Relaxed structures: YTaN2F2

In YTaN2F2, every Y atom was replaced by Sc, In or Lu. Each began in the structure of YTaN2F2, and the atoms and the lattice relaxed within its symmetry.

ScTaN2F2 (P-4m2), held on the lattice of YTaN2F2, relaxed in PBE (VASP):
{"group": "P-4m2", "cell": {"a": 3.67, "c": 5.579}, "sites": [["F", "2g", 0, 0.5, 0.3427], ["N", "2g", 0, 0.5, 0.8344], ["Sc", "1c", 0.5, 0.5, 0.5], ["Ta", "1a", 0, 0, 0]]}
